Crystal record: LiRbTe (F-43m)

LiRbTe was built from CsRbTe (F-43m) by replacing Cs by Li.

The geometry is from HSE06 (VASP, 520 eV cutoff) under symmetry constraints. Values from r2SCAN (VASP), the machine-learned potential PET-OMAD-S and r2SCAN+rVV10 (VASP) follow a separate relaxation.

Computing times, on virtual CPUs of a shared Intel Xeon server
Method | k-points | One run
HSE06 (VASP) | 5×5×5 | 5.5 min on 2 CPUs
r2SCAN (VASP) | 5×5×5 | 50 s on 1 CPU
r2SCAN+rVV10 (VASP) | 5×5×5 | 2.1 min on 1 CPU
LMBJ (VASP) | 5×5×5 | 69 s on 1 CPU
RS-DDH (VASP) | 3×3×3 | 49 s on 1 CPU
PET-OMAD-S | n/a | under 1 s on 1 CPU
One run is the wall time to compute the 3-atom cell from scratch, at fixed geometry with those k-points, plus any analysis of its bands, orbitals and charges, which differs between methods. One run of RS-DDH (VASP) leaves out the run for its permittivity.

A machine-learned potential finds that this structure, once disturbed, distorts and gains at least 161 meV per atom. Spin-orbit coupling is left out of the properties listed below, though the crystal holds Te.

Property | Method and value
Band gap (eV) | HSE06 gives 2.86, r2SCAN gives 2.59, r2SCAN+rVV10 gives 2.54
Formation energy (eV/atom) | HSE06 gives −0.887, r2SCAN gives −0.957, PET-OMAD-S gives −0.777, r2SCAN+rVV10 gives −0.938
Volume per atom (Å³) | HSE06 gives 39.78, r2SCAN gives 40.14, PET-OMAD-S gives 38.46, r2SCAN+rVV10 gives 39.42
Harmonic-mean electron mass (m_e) | r2SCAN gives 0.301, r2SCAN+rVV10 gives 0.295
Highest TO phonon at Γ (cm⁻¹) | PET-OMAD-S gives 123

In HSE06 the gap is nearly direct; the valence edge is mainly Te p; the conduction edge is mainly Te s and Li s.

At 0 K, PBEsol in the program Quantum ESPRESSO finds it unstable against strain.

data_LiRbTe
_symmetry_space_group_name_H-M 'F-43m'
_symmetry_Int_Tables_number 216
_cell_length_a 7.815
_cell_length_b 7.815
_cell_length_c 7.815
_cell_angle_alpha 90
_cell_angle_beta 90
_cell_angle_gamma 90
loop_
_atom_site_label
_atom_site_fract_x
_atom_site_fract_y
_atom_site_fract_z
Rb1 0 0 0.5
Te1 0.25 0.25 0.25
Li1 0 0 0